Orthorhombic ZnTiO3 from first principles

The starting structure is that of CdTiO3 (Pna2_1), with Cd replaced by Zn.

How was it computed?
The geometry is from PBE (our DFT code, 420 eV cutoff) under symmetry constraints. Single-point runs followed with the hybrid HSE06 (our DFT code) and local-orbital PBE+U (SIESTA; U = 2.5 eV on Ti 3d).

Computing times, on virtual CPUs of a shared Intel Xeon (Granite Rapids) server
Method | k-points | One run
PBE (our DFT code) | 4×5×3 | 1.8 min on 1 CPU
PBE+U (SIESTA) | 4×5×3 | not given
r2SCAN (our DFT code) | 4×5×3 | 52 s on 1 CPU
HSE06 (our DFT code) | 3×3×2 | 3.9 min on 2 CPUs
One run is the wall time to compute the 20-atom cell from scratch, at fixed geometry with those k-points, plus any analysis of its bands, orbitals and charges, which differs between methods.

What does the calculation predict?
Band gap (eV): PBE gives 2.84, HSE06 gives 4.49, PBE+U gives 3.20
Formation energy (eV/atom): PBE gives −2.308
Volume per atom (Å³): PBE gives 10.44
Bulk modulus (GPa): PBE gives 60
Harmonic-mean electron mass (m_e): PBE gives 1.777
Harmonic-mean hole mass (m_e): PBE gives 2.32, PBE+U gives 2.40

In PBE the gap is direct; the valence edge is mainly O p; the conduction edge is mainly Ti d. r2SCAN in our DFT code disagrees on the bulk modulus, giving 177 GPa. The machine-learned potential MACE-MPA-0 disagrees on the bulk modulus, giving 139 GPa.

What has been measured?
A sample of this composition has been made, with a cell that fits R-3 (Kito et al., 2006).

What is known of its stability?
At 0 K, PBE finds no imaginary vibration at the zone centre.

Where are the atoms?
data_ZnTiO3
_symmetry_space_group_name_H-M 'Pna21'
_symmetry_Int_Tables_number 33
_cell_length_a 5.347
_cell_length_b 5.088
_cell_length_c 7.673
_cell_angle_alpha 90
_cell_angle_beta 90
_cell_angle_gamma 90
loop_
_atom_site_label
_atom_site_fract_x
_atom_site_fract_y
_atom_site_fract_z
O1 0.2522 0.2863 0.4152
O2 0.3514 0.3226 0.0518
O3 0.041 0.3654 0.7356
Ti1 0.0117 0.5045 0.0165
Zn1 0.0191 0.0168 0.276